Relaxed structures: SiC

The amount of N in SiC was varied, by putting it in place of one C atom (site 4 of 5) in cells of 40 and 10 atoms. In each cell the atoms and the lattice relaxed.

SiC (P3m1), relaxed in rSCAN (GPAW):
{"group": "P3m1", "cell": {"a": 3.078, "c": 12.593}, "sites": [["C", "1a", 0, 0, 0.0495], ["C", "1a", 0, 0, 0.4504], ["C", "1b", "1/3", "2/3", 0.2499], ["C", "1b", "1/3", "2/3", 0.8499], ["C", "1c", "2/3", "1/3", 0.6501], ["Si", "1a", 0, 0, 0.1998], ["Si", "1a", 0, 0, 0.6003], ["Si", "1b", "1/3", "2/3", 0.4002], ["Si", "1b", "1/3", "2/3", 0.9998], ["Si", "1c", "2/3", "1/3", 0.8001]]}

N substituting for C (site 4 of 5) in SiC (P3m1), 5% N, spin-polarized, relaxed in r2SCAN (VASP):
{"group": "P3m1", "cell": {"a": 6.146, "c": 12.559}, "sites": [["C", "1a", 0, 0, 0.2508], ["C", "1a", 0, 0, 0.8487], ["C", "1b", "1/3", "2/3", 0.0493], ["C", "1c", "2/3", "1/3", 0.6497], ["C", "3d", 0.0017, 0.5009, 0.251], ["C", "3d", 0.1672, 0.3344, 0.6487], ["C", "3d", 0.3325, 0.1662, 0.451], ["C", "3d", 0.3334, 0.1667, 0.0497], ["C", "3d", 0.5001, 0.0001, 0.8495], ["N", "1b", "1/3", "2/3", 0.4505], ["Si", "1a", 0, 0, 0.4014], ["Si", "1a", 0, 0, 0.999], ["Si", "1b", "1/3", "2/3", 0.199], ["Si", "1b", "1/3", "2/3", 0.6028], ["Si", "1c", "2/3", "1/3", 0.7998], ["Si", "3d", 0.1673, 0.3345, 0.7995], ["Si", "3d", 0.3324, 0.1662, 0.2], ["Si", "3d", 0.333, 0.1665, 0.601], ["Si", "3d", 0.5001, 0.0001, 0.9992], ["Si", "3d", 0.5035, 0.0071, 0.4001]]}

N substituting for C (site 4 of 5) in SiC (P3m1), 5% N, spin-polarized, relaxed in PBEsol (VASP):
{"group": "P3m1", "cell": {"a": 6.152, "c": 12.567}, "sites": [["C", "1a", 0, 0, 0.2508], ["C", "1a", 0, 0, 0.8486], ["C", "1b", "1/3", "2/3", 0.0492], ["C", "1c", "2/3", "1/3", 0.6497], ["C", "3d", 0.0018, 0.5009, 0.2511], ["C", "3d", 0.1672, 0.3344, 0.6486], ["C", "3d", 0.3324, 0.1662, 0.451], ["C", "3d", 0.3334, 0.1667, 0.0498], ["C", "3d", 0.5001, 0.0001, 0.8495], ["N", "1b", "1/3", "2/3", 0.4504], ["Si", "1a", 0, 0, 0.4013], ["Si", "1a", 0, 0, 0.999], ["Si", "1b", "1/3", "2/3", 0.1989], ["Si", "1b", "1/3", "2/3", 0.6027], ["Si", "1c", "2/3", "1/3", 0.7998], ["Si", "3d", 0.1673, 0.3345, 0.7995], ["Si", "3d", 0.3325, 0.1662, 0.2], ["Si", "3d", 0.3332, 0.1666, 0.6011], ["Si", "3d", 0.5001, 0.0002, 0.9991], ["Si", "3d", 0.5033, 0.0065, 0.4002]]}

N substituting for C (site 4 of 5) in SiC (P3m1), 20% N, relaxed in r2SCAN (VASP):
10
Lattice="0 2.6654 1.5389 0 -2.6654 1.5389 12.4186 0 0" pbc="T T T"
C 0.624 0 0
Si 2.5 0 0
N 5.6 0 0
Si 7.457 0 0
C 3.163 -0.888 1.539
Si 5.01 -0.888 1.539
C 10.524 -0.888 1.539
Si 12.404 -0.888 1.539
C 8.004 0.888 1.539
Si 9.912 0.888 1.539

N substituting for C (site 4 of 5) in SiC (P3m1), 20% N, relaxed in PBEsol (VASP):
10
Lattice="0 2.6634 1.5377 0 -2.6634 1.5377 12.4378 0 0" pbc="T T T"
C 0.623 0 0
Si 2.499 0 0
N 5.615 0 0
Si 7.48 0 0
C 3.168 -0.888 1.538
Si 5.011 -0.888 1.538
C 10.538 -0.888 1.538
Si 12.419 -0.888 1.538
C 8.017 0.888 1.538
Si 9.93 0.888 1.538

N substituting for C (site 4 of 5) in SiC (P3m1), 20% N, relaxed in PBE (Quantum ESPRESSO):
10
Lattice="0 2.6851 1.5502 0 -2.6851 1.5502 12.4753 0 0" pbc="T T T"
C 0.627 0 0
Si 2.516 0 0
N 5.62 0 0
Si 7.489 0 0
C 3.176 -0.895 1.55
Si 5.039 -0.895 1.55
C 10.571 -0.895 1.55
Si 12.462 -0.895 1.55
C 8.04 0.895 1.55
Si 9.955 0.895 1.55

N substituting for C (site 4 of 5) in SiC (P3m1), 20% N, relaxed in rSCAN (GPAW):
10
Lattice="0 2.6635 1.5378 0 -2.6635 1.5378 12.4343 0 0" pbc="T T T"
C 0.625 0 0
Si 2.501 0 0
N 5.609 0 0
Si 7.47 0 0
C 3.167 -0.888 1.538
Si 5.01 -0.888 1.538
C 10.538 -0.888 1.538
Si 12.419 -0.888 1.538
C 8.016 0.888 1.538
Si 9.925 0.888 1.538
